Tetragonal TlNaS from first principles

This crystal was derived from CsNaS (P4/nmm) by replacing Cs by Tl.

How was it computed?
Structure relaxed by HSE06 in the program VASP. Also run on that structure: rSCAN (GPAW). Relaxed separately: r2SCAN (VASP) and the machine-learned potential PET-OMAD-S+D3(BJ).

Computing times, on virtual CPUs of a shared Intel Xeon server
Method | k-points | One run
HSE06 (VASP) | 5×5×3 | not given
r2SCAN (VASP) | 5×5×3 | not given
rSCAN (GPAW) | 5×5×3 | 96 s on 2 CPUs
DD-PBE0 (VASP) | 3×3×2 | not given
PET-OMAD-S+D3(BJ) | n/a | under 1 s on 1 CPU
One run is the wall time to compute the 6-atom cell from scratch, at fixed geometry with those k-points, plus any analysis of its bands, orbitals and charges, which differs between methods. One run of DD-PBE0 (VASP) leaves out the run for its permittivity.

A machine-learned potential finds that this structure, once disturbed, distorts and gains at least 40 meV per atom. Spin-orbit coupling is left out of the properties listed below, though the crystal holds Tl. The formation energy's elemental references include the S8 molecule.

What does the calculation predict?
Property | HSE06 | r2SCAN | PET-OMAD-S+D3(BJ) | rSCAN
Band gap (eV) | 1.93 | 1.66 | n/a | 1.61
Formation energy (eV/atom) | −0.689 | −0.805 | −0.720 | n/a
Volume per atom (Å³) | 25.82 | 25.29 | 23.09 | n/a
Harmonic-mean electron mass (m_e) | n/a | 0.288 | n/a | 0.287
Highest TO phonon at Γ (cm⁻¹) | n/a | n/a | 235 | n/a

In HSE06 the gap is direct. LDA in the program GPAW disagrees on the band gap, giving 1.02 eV.

What is known of its stability?
At 0 K, PBEsol in the program Quantum ESPRESSO finds it unstable against strain.

Where are the atoms?
The crystal is tetragonal, P4/nmm (No. 129, origin choice 1), with a = 4.771 Å, c = 6.807 Å. Its sites are Na 2a (0, 0, 0); S 2c (0, 1/2, 0.227); Tl 2c (1/2, 0, 0.362).